Relaxed structures: AgCu4F8

One point defect at a time was put into AgCu4F8: F vacancy (site 2 of 3); Cu vacancy (site 1 of 2). The perfect cell has 26 atoms. Its lattice was held, and the atoms relaxed.

AgCu4F8 (C2/m), spin-polarized, relaxed in r2SCAN:
{"group": "C2/m", "cell": {"a": 11.123, "b": 5.921, "c": 7.417, "beta": 128.13}, "sites": [["Ag", "2a", 0, 0, 0], ["Cu", "4h", 0, 0.2525, 0.5], ["Cu", "4i", 0.2327, 0.5, 0.9931], ["F", "4i", 0.0081, 0.5, 0.3342], ["F", "4i", 0.0097, 0, 0.3383], ["F", "8j", 0.2313, 0.242, 0.1554]]}

AgCu4F8 (C2/m), spin-polarized, relaxed in PBEsol:
{"group": "C2/m", "cell": {"a": 11.035, "b": 5.906, "c": 7.345, "beta": 126.62}, "sites": [["Ag", "2a", 0, 0, 0], ["Cu", "4h", 0, 0.2529, 0.5], ["Cu", "4i", 0.2345, 0.5, 0.9928], ["F", "4i", 0.0052, 0.5, 0.3302], ["F", "4i", 0.0111, 0, 0.3385], ["F", "8j", 0.2266, 0.2437, 0.152]]}

A neutral F vacancy (site 2 of 3) in AgCu4F8 (C2/m), 26-atom cell, spin-polarized, relaxed in r2SCAN:
25
Lattice="0 -5.9215 0 -5.5603 2.9607 0.1245 -2.2239 0 -11.6212" pbc="T T T"
Cu -5.154 -0.053 -11.484
Cu -4.886 -2.975 -11.409
F -5.956 -1.554 -10.601
F -5.732 1.472 -10.297
F -3.526 -0.181 -9.803
F -3.621 -2.984 -9.431
Cu -4.428 1.401 -8.663
Cu -4.157 -1.519 -8.391
F -5.183 -0.071 -7.657
F -3.242 -4.207 -6.978
F -2.562 -1.085 -6.723
Cu -4.26 -2.842 -6.139
Ag -1.211 -2.773 -5.777
Cu -3.61 0.114 -5.735
F -4.945 -1.401 -5.198
F -4.728 1.382 -4.861
F -2.61 -0.055 -3.853
F -2.616 -2.982 -3.806
Cu -3.447 1.441 -2.865
Cu -3.366 -1.511 -2.788
F -4.266 -3.002 -1.868
F -4.167 -0.029 -1.813
F -1.957 -1.518 -0.888
F -1.993 -4.516 -0.745
Ag -5.523 2.796 0.091

A neutral F vacancy (site 2 of 3) in AgCu4F8 (C2/m), 26-atom cell, spin-polarized, relaxed in PBEsol:
25
Lattice="0 -5.9064 0 -5.5172 2.9532 0.047 -2.3721 0 -11.771" pbc="T T T"
Cu -5.033 -2.955 -11.57
Cu -5.214 -0.04 -11.641
F -5.982 -1.516 -10.685
F -5.695 1.451 -10.375
F -3.456 -0.17 -9.917
F -3.619 -2.939 -9.598
Cu -4.428 -4.463 -8.803
Cu -4.202 -1.504 -8.572
F -5.163 -0.06 -7.822
F -3.263 -4.183 -7.181
F -2.671 -1.213 -6.737
Cu -4.368 -2.874 -6.372
Ag -1.313 -2.832 -5.861
Cu -3.692 0.083 -5.831
F -5.222 -1.503 -5.492
F -4.816 1.439 -5.099
F -2.794 -0.05 -3.99
F -2.689 -2.964 -3.843
Cu -3.513 1.452 -2.917
Cu -3.4 -1.501 -2.805
F -4.356 -2.995 -1.906
F -4.182 -0.012 -1.853
F -1.993 -1.512 -0.944
F -1.999 -4.462 -0.785
Ag -5.452 2.833 0.035

A neutral Cu vacancy (site 1 of 2) in AgCu4F8 (C2/m), 26-atom cell, spin-polarized, relaxed in r2SCAN:
25
Lattice="0 -5.9215 0 -5.5603 2.9607 0.1245 -2.2239 0 -11.6212" pbc="T T T"
Cu -4.996 -2.964 -11.454
F -6.418 -1.429 -10.963
F -6.203 1.73 -10.735
F -4.22 0.023 -10.004
F -3.889 -2.552 -9.905
Cu -4.448 -1.287 -8.654
F -5.007 -2.552 -7.402
F -4.676 0.023 -7.304
F -2.694 -4.191 -6.572
F -2.479 -1.429 -6.345
Cu -3.901 -2.964 -5.853
Ag -6.384 -0.147 -5.683
Cu -3.442 0.001 -5.713
F -4.527 1.301 -4.787
F -4.661 -1.658 -4.719
F -2.454 -3.076 -3.754
F -2.503 -0.109 -3.799
Cu -3.336 -1.602 -2.843
Cu -3.336 1.385 -2.843
F -4.218 -3.076 -1.932
F -4.169 -0.109 -1.887
F -2.012 -1.658 -0.968
F -2.145 -4.62 -0.9
Ag -0.289 -0.147 -0.003
Cu -3.231 0.001 0.027

A neutral Cu vacancy (site 1 of 2) in AgCu4F8 (C2/m), 26-atom cell, spin-polarized, relaxed in PBEsol (doubtful):
25
Lattice="0 -5.9064 0 -5.5172 2.9532 0.047 -2.3721 0 -11.771" pbc="T T T"
Cu -5.333 -2.979 -11.663
F -6.61 -1.498 -11.083
F -6.539 1.504 -11.064
F -4.217 -0.12 -10.076
F -4.228 -2.662 -10.049
Cu -4.538 -1.389 -8.805
F -4.847 -2.662 -7.56
F -4.859 -0.12 -7.534
F -2.537 -4.403 -6.545
F -2.465 -1.498 -6.526
Cu -3.742 -2.979 -5.947
Cu -3.451 -0.021 -5.84
Ag -6.35 -0.041 -5.728
F -4.531 -1.461 -4.962
F -4.557 1.394 -4.986
F -2.435 -2.984 -3.804
F -2.423 -0.02 -3.779
Cu -3.352 -1.496 -2.919
Cu -3.352 1.446 -2.919
F -4.28 -0.02 -2.06
F -4.268 -2.984 -2.035
F -2.146 -4.513 -0.852
F -2.173 -1.461 -0.877
Ag -0.354 -0.041 -0.111
Cu -3.252 -0.021 0.001
